Relaxed structures: GeSc2Se2Te2

One point defect at a time was put into GeSc2Se2Te2: Se-on-Ge antisite; Sc vacancy (next to 3 Se and 3 Te); Te vacancy (next to 3 Ge). The perfect cell has 28 atoms. Its lattice was held, and the atoms relaxed.

A neutral Se-on-Ge antisite in GeSc2Se2Te2 (R3m), 28-atom cell, relaxed in rVV10:
{"group": "R3m", "cell": {"a": 7.982, "c": 41.37}, "sites": [["Ge", "9b", 0.0038, 0.5019, 0.0722], ["Sc", "3a", 0, 0, 0.5071], ["Sc", "3a", 0, 0, 0.9241], ["Sc", "9b", 0.0001, 0.5, 0.5075], ["Sc", "9b", 0.0019, 0.5009, 0.9234], ["Se", "3a", 0, 0, 0.0562], ["Se", "3a", 0, 0, 0.2145], ["Se", "3a", 0, 0, 0.6212], ["Se", "9b", 0.1668, 0.3335, 0.9559], ["Se", "9b", 0.1671, 0.3341, 0.5479], ["Te", "3a", 0, 0, 0.3663], ["Te", "3a", 0, 0, 0.7998], ["Te", "9b", 0.0018, 0.5009, 0.7996], ["Te", "9b", 0.0387, 0.5193, 0.3638]]}

A neutral Sc vacancy (next to 3 Se and 3 Te) in GeSc2Se2Te2 (R3m), 28-atom cell, relaxed in rVV10:
{"group": "R3m", "cell": {"a": 7.982, "c": 41.37}, "sites": [["Ge", "3a", 0, 0, 0.0829], ["Ge", "9b", 0.0025, 0.5013, 0.0706], ["Sc", "3a", 0, 0, 0.9209], ["Sc", "9b", 0.0033, 0.5017, 0.5064], ["Sc", "9b", 0.1685, 0.3369, 0.2549], ["Se", "3a", 0, 0, 0.2116], ["Se", "3a", 0, 0, 0.6209], ["Se", "9b", 0.1685, 0.3369, 0.9535], ["Se", "9b", 0.1693, 0.3385, 0.5457], ["Te", "3a", 0, 0, 0.3659], ["Te", "3a", 0, 0, 0.797], ["Te", "9b", 0.1683, 0.3367, 0.1305], ["Te", "9b", 0.1732, 0.3464, 0.703]]}

A neutral Te vacancy (next to 3 Ge) in GeSc2Se2Te2 (R3m), 28-atom cell, relaxed in rVV10:
{"group": "R3m", "cell": {"a": 7.982, "c": 41.37}, "sites": [["Ge", "3a", 0, 0, 0.5706], ["Ge", "9b", 0.0241, 0.5121, 0.568], ["Sc", "3a", 0, 0, 0.0075], ["Sc", "3a", 0, 0, 0.4241], ["Sc", "9b", 0.0013, 0.5006, 0.4233], ["Sc", "9b", 0.0018, 0.5009, 0.0068], ["Se", "3a", 0, 0, 0.1218], ["Se", "3a", 0, 0, 0.7136], ["Se", "9b", 0.1672, 0.3344, 0.4557], ["Se", "9b", 0.1676, 0.3352, 0.0473], ["Te", "3a", 0, 0, 0.2959], ["Te", "9b", 0.0019, 0.5009, 0.8667], ["Te", "9b", 0.1669, 0.3337, 0.6328]]}
